Computed properties of Zr2TiNi (P4/mmm)

Zr2TiNi was derived from Zr2TiCu (P4/mmm) by replacing Cu by Ni.

We optimised the atoms and lattice with plane-wave r2SCAN in our DFT code, keeping the symmetry. For comparison we relaxed it with the hybrid HSE06 (our DFT code).

Computing times, on virtual CPUs of a shared Intel Xeon server
Method | k-points | One run
r2SCAN (our DFT code) | 12×12×5 | 60 s on 1 CPU
r2SCAN+rVV10 (our DFT code) | 12×12×5 | 48 s on 1 CPU
HSE06 (our DFT code) | 10×10×4 | 2 min on 2 CPUs
One run is the wall time to compute the 4-atom cell from scratch, at fixed geometry with those k-points, plus any analysis of its bands, orbitals and charges, which differs between methods.

The properties listed below are for a state with no moment on Ni. The plasma energy is the unscreened one, from the bands' slopes on the Fermi surface, which was sampled on a fine grid of its own, and not on the k-mesh. It is not the plasmon's energy, which is shifted by transitions between bands. Among metals that have been measured, Drude fits to optical data mostly come within 10% of such values for simple and noble metals. They are up to about 40% lower for transition metals and their compounds, and lower still for strongly correlated ones. The mean over directions is a root mean square. The product ρλ of resistivity and mean free path follows from the Fermi surface alone, which was sampled on a fine grid of its own, and not on the k-mesh. It assumes one mean free path λ for all electrons, and gives neither ρ nor λ by itself. The smaller it is, the less resistivity a thin film's or wire's surfaces add. As a guide to real films it is rough: among metals that have been measured, fits to resistivity against thickness match it for some, and are larger for most, at times tenfold. The mean over directions is a harmonic one. HSE06 tends to make a metal's bands too wide and its moments too large, so a GGA is often nearer to measurement.

The crystal is tetragonal (P4/mmm). Its primitive cell in POSCAR format:
Zr2TiNi
1.0
3.1733 0 0
0 3.1733 0
0 0 7.2006
Ti Ni Zr
1 1 2
Direct
0.5 0.5 0
0.5 0.5 0.5
0 0 0.2737
0 0 0.7263

At 0 K, PBEsol in our DFT code finds an imaginary vibration in a supercell of 128 atoms, which may only come from too few k-points, though PBEsol in the program Quantum ESPRESSO finds no imaginary vibration at the zone centre.

Property | r2SCAN | HSE06
Formation energy (eV/atom) | −0.154 | −0.123
Volume per atom (Å³) | 18.13 | 18.09
Drude plasma energy (mean over directions), in eV | 3.95 | n/a
Resistivity times mean free path, ρλ (mean over directions), in 10⁻¹⁶ Ω m² | 11.2 | n/a

It has no band gap in r2SCAN, and the states at the Fermi level are mainly Zr d and Ti d. It has none in HSE06 either.